Crystal record: Ga3Al2P3Sb2 (R3m)

This crystal was modelled from Ga3Al2As3Sb2 (R3m; itself made from GaAs by substitution) by replacing As by P.

Structure relaxed by PBEsol in the program VASP. Relaxed separately: the machine-learned potential PET-OMat-S.

Computing times, on virtual CPUs of a shared server
Method | k-points | One run
PBEsol (VASP) | 9×9×9 | 2.1 min on 6 CPUs
PET-OMat-S | n/a | under 1 s on 1 CPU
One run is the wall time to compute the 10-atom cell from scratch, at fixed geometry with those k-points, plus any analysis of its bands, orbitals and charges, which differs between methods.

The density of states is a broadened average over interpolated bands, and can be 20% or more from the value at the Fermi level itself. The orbitals' densities at the program's own Fermi level add up to more than the PBEsol density of states. Two such values in three are over 10% too low, and some by half. The formation energy's elemental references include orthorhombic P.

Property | PBEsol | PET-OMat-S
Formation energy (eV/atom) | −0.240 | −0.272
Volume per atom (Å³) | 23.54 | 24.38
Bulk modulus (GPa) | n/a | 60
Density of states at E_F (states/eV per atom) | 0.03 | n/a

It has no band gap in PBEsol.

At 0 K, PET-OMat-S finds no imaginary vibration in a supercell of 40 atoms.

data_Ga3Al2P3Sb2
_symmetry_space_group_name_H-M 'R3m'
_symmetry_Int_Tables_number 160
_cell_length_a 4.044
_cell_length_b 4.044
_cell_length_c 49.86
_cell_angle_alpha 90
_cell_angle_beta 90
_cell_angle_gamma 120
loop_
_atom_site_label
_atom_site_fract_x
_atom_site_fract_y
_atom_site_fract_z
Al1 0 0 0.0031
Al2 0 0 0.5948
Ga1 0 0 0.398
Ga2 0 0 0.8052
Ga3 0 0 0.1998
P1 0 0 0.0505
P2 0 0 0.8522
P3 0 0 0.2474
Sb1 0 0 0.451
Sb2 0 0 0.648